Ge2HfTiO6 (I4mm)

Ge2HfTiO6 was modelled from Pb2HfTiO6 (I4mm) by replacing Pb by Ge.

How was it computed?
Structure relaxed by PBEsol in the program VASP. Also run on that structure: mBJ (VASP). Relaxed separately: the machine-learned potential SevenNet-0.

Computing times, on virtual CPUs of a shared server
Method | k-points | One run
PBEsol (VASP) | 6×6×6 | 2.7 min on 1 CPU
mBJ (VASP) | 6×6×6 | 12 min on 1 CPU
SevenNet-0 | n/a | under 1 s on 1 CPU
One run is the wall time to compute the 10-atom cell from scratch, at fixed geometry with those k-points, plus any analysis of its bands, orbitals and charges, which differs between methods.

A machine-learned potential finds that this structure, once disturbed, distorts and gains at least 110 meV per atom.

Where are the atoms?
data_Ge2HfTiO6
_symmetry_space_group_name_H-M 'I4mm'
_symmetry_Int_Tables_number 107
_cell_length_a 5.438
_cell_length_b 5.438
_cell_length_c 8.662
_cell_angle_alpha 90
_cell_angle_beta 90
_cell_angle_gamma 90
loop_
_atom_site_label
_atom_site_fract_x
_atom_site_fract_y
_atom_site_fract_z
O1 0.2532 0.2532 0.3252
O2 0 0 0.5673
O3 0 0 0.0378
Ti1 0 0 0.7678
Hf1 0 0 0.254
Ge1 0 0.5 0.4582

Hf has 5 O at 1.87 to 2.04 Å; Ti has 6 O at 1.74 to 2.34 Å; Ge has 4 O at 2.24 Å.

What is known of its stability?
At 0 K, PBEsol finds it unstable, with imaginary vibration at the zone centre (down to 189i cm⁻¹).

What does the calculation predict?
Property | Method and value
Band gap (eV) | PBEsol gives 1.49, mBJ gives 2.33
Formation energy (eV/atom) | PBEsol gives −2.334, SevenNet-0 gives −2.290
Volume per atom (Å³) | PBEsol gives 12.81, SevenNet-0 gives 13.27
Harmonic-mean electron mass (m_e) | mBJ gives 0.455
Harmonic-mean hole mass (m_e) | mBJ gives 0.74
Mean electronic permittivity | PBEsol gives 6.22

In PBEsol the gap is indirect; the valence edge is mainly O p and Ge s; the conduction edge is mainly Ge p.